Relaxed structures: CdS

In CdS, one Cd atom in 16 was replaced by V or Ni. All runs used one cell of 32 atoms, in which the atoms and the lattice relaxed.

V substituting for Cd in CdS (F-43m), 1 in 16, spin-polarized, relaxed in r2SCAN (VASP):
{"group": "I-43m", "cell": {"a": 11.743}, "sites": [["Cd", "6b", 0, 0, 0.5], ["Cd", "24g", 0.0005, 0.2486, 0.2486], ["S", "8c", 0.1175, 0.1175, 0.1175], ["S", "24g", 0.125, 0.3743, 0.3743], ["V", "2a", 0, 0, 0]]}

V substituting for Cd in CdS (F-43m), 1 in 16, spin-polarized, relaxed in PBEsol (GPAW):
{"group": "I-43m", "cell": {"a": 11.603}, "sites": [["Cd", "6b", 0, 0, 0.5], ["Cd", "24g", 0.0005, 0.2485, 0.2485], ["S", "8c", 0.1168, 0.1168, 0.1168], ["S", "24g", 0.125, 0.3742, 0.3742], ["V", "2a", 0, 0, 0]]}

Ni substituting for Cd in CdS (F-43m), 1 in 16, spin-polarized, relaxed in r2SCAN (VASP):
{"group": "I-43m", "cell": {"a": 11.684}, "sites": [["Cd", "6b", 0, 0, 0.5], ["Cd", "24g", 0.0009, 0.246, 0.246], ["Ni", "2a", 0, 0, 0], ["S", "8c", 0.1131, 0.1131, 0.1131], ["S", "24g", 0.1243, 0.3733, 0.3733]]}

Ni substituting for Cd in CdS (F-43m), 1 in 16, spin-polarized, relaxed in PBEsol (GPAW):
{"group": "I-43m", "cell": {"a": 11.543}, "sites": [["Cd", "6b", 0, 0, 0.5], ["Cd", "24g", 0.0014, 0.2459, 0.2459], ["Ni", "2a", 0, 0, 0], ["S", "8c", 0.1125, 0.1125, 0.1125], ["S", "24g", 0.1245, 0.3734, 0.3734]]}
